Crystal record: NbMoN2 (P4/mmm)

This crystal was modelled from NbVN2 (P4/mmm; itself made from NbN by substitution) by replacing V by Mo.

PBEsol: plane-wave DFT (VASP), gave the structure
MACE-MPA-0: machine-learned potential, relaxed for itself

Computing times, on virtual CPUs of a shared server
Method | k-points | One run
PBEsol (VASP) | 11×11×8 | 53 s on 1 CPU
revTPSS (VASP) | 11×11×8 | 3.3 min on 1 CPU
MACE-MPA-0 | n/a | under 1 s on 1 CPU
One run is the wall time to compute the 4-atom cell from scratch, at fixed geometry with those k-points, plus any analysis of its bands, orbitals and charges, which differs between methods.

A machine-learned potential finds that this structure, once disturbed, distorts and gains at least 158 meV per atom. The density of states is a broadened average over interpolated bands, and can be 20% or more from the value at the Fermi level itself. The Fermi velocity is from interpolated bands, which at times puts it 10 to 20% too low.

The crystal is tetragonal (P4/mmm). Its primitive cell in POSCAR format:
NbMoN2
1.0
3.0677 0 0
0 3.0677 0
0 0 4.3323
N Mo Nb
2 1 1
Direct
0 0 0
0.5 0.5 0.5
0.5 0.5 0
0 0 0.5

At 0 K, MACE-MPA-0 finds it unstable against strain.

Property | Method and value
Formation energy (eV/atom) | PBEsol gives −0.743, MACE-MPA-0 gives −0.494
Volume per atom (Å³) | PBEsol gives 10.19, MACE-MPA-0 gives 10.84
Density of states at E_F (states/eV per atom) | PBEsol gives 0.62
Mean Fermi velocity (10⁵ m/s) | PBEsol gives 5.4

It has no band gap in PBEsol, and the states at the Fermi level are mainly Mo d and Nb d.